Relaxed structures: TiTaAl6

One point defect at a time was put into TiTaAl6: Ti vacancy; Ta vacancy; Ti-on-Ta antisite. The perfect cell has 32 atoms. Its lattice was held, and the atoms relaxed.

A neutral Ti vacancy in TiTaAl6 (Cmmm), 32-atom cell, relaxed in r2SCAN (VASP):
{"group": "Fmmm", "cell": {"a": 10.817, "b": 10.817, "c": 17.098}, "sites": [["Al", "8f", 0.25, 0.25, 0.25], ["Al", "8g", 0.2404, 0, 0], ["Al", "8h", 0, 0.2395, 0], ["Al", "8i", 0, 0, 0.2462], ["Al", "32p", 0.1239, 0.1241, 0.3756], ["Al", "32p", 0.1271, 0.1279, 0.1268], ["Ta", "8d", 0.25, 0, 0.25], ["Ta", "8e", 0.25, 0.25, 0], ["Ti", "4b", 0, 0, 0.5], ["Ti", "8c", 0, 0.25, 0.25]]}

A neutral Ta vacancy in TiTaAl6 (Cmmm), 32-atom cell, relaxed in r2SCAN (VASP):
{"group": "Fmmm", "cell": {"a": 10.817, "b": 10.817, "c": 17.098}, "sites": [["Al", "8f", 0.25, 0.25, 0.25], ["Al", "8g", 0.2386, 0, 0], ["Al", "8h", 0, 0.2391, 0], ["Al", "8i", 0, 0, 0.2457], ["Al", "32p", 0.124, 0.1238, 0.3754], ["Al", "32p", 0.1286, 0.1281, 0.1256], ["Ta", "4b", 0, 0, 0.5], ["Ta", "8c", 0, 0.25, 0.25], ["Ti", "8d", 0.25, 0, 0.25], ["Ti", "8e", 0.25, 0.25, 0]]}

A neutral Ti-on-Ta antisite in TiTaAl6 (Cmmm), 32-atom cell, relaxed in r2SCAN (VASP):
{"group": "Fmmm", "cell": {"a": 10.817, "b": 10.817, "c": 17.098}, "sites": [["Al", "8f", 0.25, 0.25, 0.25], ["Al", "8g", 0.2486, 0, 0], ["Al", "8h", 0, 0.2486, 0], ["Al", "8i", 0, 0, 0.249], ["Al", "32p", 0.1252, 0.1247, 0.3749], ["Al", "32p", 0.1253, 0.1251, 0.1246], ["Ta", "4b", 0, 0, 0.5], ["Ta", "8c", 0, 0.25, 0.25], ["Ti", "4a", 0, 0, 0], ["Ti", "8d", 0.25, 0, 0.25], ["Ti", "8e", 0.25, 0.25, 0]]}

A neutral Ti-on-Ta antisite in TiTaAl6 (Cmmm), 32-atom cell, relaxed in PBEsol (VASP):
{"group": "Fmmm", "cell": {"a": 10.805, "b": 10.806, "c": 17.094}, "sites": [["Al", "8f", 0.25, 0.25, 0.25], ["Al", "8g", 0.2484, 0, 0], ["Al", "8h", 0, 0.2484, 0], ["Al", "8i", 0, 0, 0.2491], ["Al", "32p", 0.1253, 0.1248, 0.3749], ["Al", "32p", 0.1253, 0.125, 0.1246], ["Ta", "4b", 0, 0, 0.5], ["Ta", "8c", 0, 0.25, 0.25], ["Ti", "4a", 0, 0, 0], ["Ti", "8d", 0.25, 0, 0.25], ["Ti", "8e", 0.25, 0.25, 0]]}
